Relaxed structures: Pt2AgTe3

Films of Pt2AgTe3 with (0001) faces were cut to different thicknesses. Each has the bulk's composition, and bare surfaces. Indices refer to the conventional cell of the ordered crystal (P-3m1). The in-plane lattice was held at the bulk's, and all atoms relaxed.

The (0001) surface of Pt2AgTe3 (P-3m1), 5.2 Å film, relaxed in r2SCAN:
12
Lattice="7.966 0 0 -3.983 6.8988 0 0 0 16.3061" pbc="T T F"
Ag 3.983 2.3 6.713
Te 0 2.331 6.815
Te -1.965 5.733 6.815
Te 1.965 5.733 6.815
Pt 0 0 8.153
Pt 3.983 0 8.153
Pt -1.992 3.449 8.153
Pt 1.992 3.449 8.153
Te 2.018 1.165 9.491
Te 5.948 1.165 9.491
Te 3.983 4.568 9.491
Ag 0 4.599 9.593

The (0001) surface of Pt2AgTe3 (P-3m1), 5.2 Å film, relaxed in PBEsol:
12
Lattice="7.8916 0 0 -3.9458 6.8344 0 0 0 16.3061" pbc="T T F"
Ag 3.946 2.278 6.74
Te 0 2.305 6.82
Te -1.95 5.682 6.82
Te 1.95 5.682 6.82
Pt 0 0 8.153
Pt 3.946 0 8.153
Pt -1.973 3.417 8.153
Pt 1.973 3.417 8.153
Te 1.996 1.153 9.487
Te 5.895 1.153 9.487
Te 3.946 4.529 9.487
Ag 0 4.556 9.566

The (0001) surface of Pt2AgTe3 (P-3m1), 10.3 Å film, relaxed in r2SCAN:
24
Lattice="7.966 0 0 -3.983 6.8988 0 0 0 21.476" pbc="T T F"
Ag 3.983 2.3 6.626
Te 0 2.298 6.746
Te -1.993 5.75 6.746
Te 1.993 5.75 6.746
Pt -1.955 3.47 8.04
Pt 1.955 3.47 8.04
Pt 0 6.857 8.04
Pt 0 0 8.159
Te 2.102 1.214 9.403
Te 5.864 1.214 9.403
Te 3.983 4.471 9.403
Ag 0 4.599 9.766
Ag 3.983 2.3 11.71
Te 0 2.427 12.073
Te -1.881 5.685 12.073
Te 1.881 5.685 12.073
Pt 0 0 13.317
Pt 3.983 0.042 13.435
Pt 2.028 3.428 13.435
Pt 5.938 3.428 13.435
Te 1.99 1.149 14.73
Te 5.976 1.149 14.73
Te 3.983 4.601 14.73
Ag 0 4.599 14.85

The (0001) surface of Pt2AgTe3 (P-3m1), 10.3 Å film, relaxed in PBEsol:
24
Lattice="7.8916 0 0 -3.9458 6.8344 0 0 0 21.476" pbc="T T F"
Ag 3.946 2.278 6.739
Te 0 2.258 6.838
Te -1.99 5.705 6.838
Te 1.99 5.705 6.838
Pt -1.932 3.441 8.119
Pt 1.932 3.441 8.119
Pt 0 6.787 8.119
Pt 0 0 8.271
Te 2.091 1.207 9.498
Te 5.8 1.207 9.498
Te 3.946 4.419 9.498
Ag 0 4.556 9.797
Ag 3.946 2.278 11.679
Te 0 2.415 11.978
Te -1.854 5.627 11.978
Te 1.854 5.627 11.978
Pt 0 0 13.205
Pt 3.946 0.047 13.357
Pt 2.014 3.394 13.357
Pt 5.878 3.394 13.357
Te 1.956 1.129 14.638
Te 5.936 1.129 14.638
Te 3.946 4.576 14.638
Ag 0 4.556 14.737

The (0001) surface of Pt2AgTe3 (P-3m1), 15.5 Å film, relaxed in r2SCAN:
36
Lattice="7.966 0 0 -3.983 6.8988 0 0 0 26.6458" pbc="T T F"
Ag 3.983 2.3 6.529
Te 0 2.295 6.648
Te -1.995 5.751 6.648
Te 1.995 5.751 6.648
Pt -1.955 3.471 7.942
Pt 1.955 3.471 7.942
Pt 0 6.856 7.942
Pt 0 0 8.063
Te 2.103 1.214 9.305
Te 5.863 1.214 9.305
Te 3.983 4.471 9.305
Ag 0 4.599 9.661
Ag 3.983 2.3 11.61
Te 0 2.402 11.999
Te -1.902 5.698 11.999
Te 1.902 5.698 11.999
Pt 0 0 13.323
Pt 3.983 0 13.323
Pt -1.992 3.449 13.323
Pt 1.992 3.449 13.323
Te 2.081 1.201 14.646
Te 5.885 1.201 14.646
Te 3.983 4.496 14.646
Ag 0 4.599 15.036
Ag 3.983 2.3 16.985
Te 0 2.428 17.341
Te -1.88 5.685 17.341
Te 1.88 5.685 17.341
Pt 0 0 18.583
Pt 3.983 0.042 18.703
Pt 2.028 3.428 18.703
Pt 5.938 3.428 18.703
Te 1.988 1.148 19.998
Te 5.978 1.148 19.998
Te 3.983 4.604 19.998
Ag 0 4.599 20.117

The (0001) surface of Pt2AgTe3 (P-3m1), 15.5 Å film, relaxed in PBEsol:
36
Lattice="7.8916 0 0 -3.9458 6.8344 0 0 0 26.6458" pbc="T T F"
Ag 3.946 2.278 6.739
Te 0 2.255 6.829
Te -1.993 5.707 6.829
Te 1.993 5.707 6.829
Pt -1.928 3.443 8.114
Pt 1.928 3.443 8.114
Pt 0 6.782 8.114
Pt 0 0 8.265
Te 2.091 1.207 9.49
Te 5.8 1.207 9.49
Te 3.946 4.419 9.49
Ag 0 4.556 9.797
Ag 3.946 2.278 11.666
Te 0 2.381 11.988
Te -1.884 5.644 11.988
Te 1.884 5.644 11.988
Pt 0 0 13.323
Pt 3.946 0 13.323
Pt -1.973 3.417 13.323
Pt 1.973 3.417 13.323
Te 2.062 1.191 14.658
Te 5.829 1.191 14.658
Te 3.946 4.453 14.658
Ag 0 4.556 14.98
Ag 3.946 2.278 16.848
Te 0 2.415 17.156
Te -1.854 5.627 17.156
Te 1.854 5.627 17.156
Pt 0 0 18.381
Pt 3.946 0.052 18.532
Pt 2.018 3.391 18.532
Pt 5.873 3.391 18.532
Te 1.952 1.127 19.817
Te 5.939 1.127 19.817
Te 3.946 4.58 19.817
Ag 0 4.556 19.907
